Computed properties of Cu2HgSnSeTe3 (Ama2)

This crystal was modelled from Cu2CdSnSeTe3 (Cm) by rearranging the Se and Te atoms into a pattern of space group Ama2, then replacing Cd by Hg.

Method
We optimised the atoms and lattice with plane-wave r2SCAN in VASP, keeping the symmetry. We then ran the hybrid HSE06 (VASP) on the result. For comparison we relaxed it with PBEsol (VASP) and the machine-learned potential PET-OMat-S.

Computing times, on virtual CPUs of a shared Intel Xeon server
Method | k-points | One run
r2SCAN (VASP) | 4×4×4 | not given
r2SCAN (GPAW) | 4×4×4 | 29 min on 8 CPUs
PBEsol (VASP) | 4×4×4 | not given
HSE06 (VASP) | 4×4×4 | not given
PET-OMat-S | n/a | under 1 s on 1 CPU
One run is the wall time to compute the 16-atom cell from scratch, at fixed geometry with those k-points, plus any analysis of its bands, orbitals and charges, which differs between methods. HSE06 (VASP) takes its exact exchange from every second k-point along each axis.

Spin-orbit coupling is left out of the properties listed below, though the crystal holds Hg and Te.

Structure
The crystal is orthorhombic, Ama2 (No. 40), with a = 8.725 Å, b = 8.712 Å, c = 12.167 Å. Its sites are Cu 4a (0, 0, 0.7416), 4a (0, 0, 0.2245); Te 8c (0.003, 0.247, 0.3455), 4b (1/4, 0.002, 0.6327); Hg 4b (1/4, 0.244, 0.9911); Sn 4b (1/4, 0.257, 0.4924); Se 4b (3/4, 0.007, 0.1271). Sn has 1 Se at 2.63 and 3 Te at 2.80 Å; Hg has 1 Se at 2.75 and 3 Te at 2.83 Å.

Properties
Property | r2SCAN | HSE06 | PBEsol | PET-OMat-S
Band gap (eV) | 0.00 | 0.26 | 0.00 | n/a
Formation energy (eV/atom) | −0.215 | n/a | −0.141 | −0.179
Volume per atom (Å³) | 28.90 | n/a | 28.19 | 29.70
Bulk modulus (GPa) | n/a | n/a | n/a | 45

It has no band gap in r2SCAN.

Stability
At 0 K, PET-OMat-S finds no imaginary vibration at the zone centre.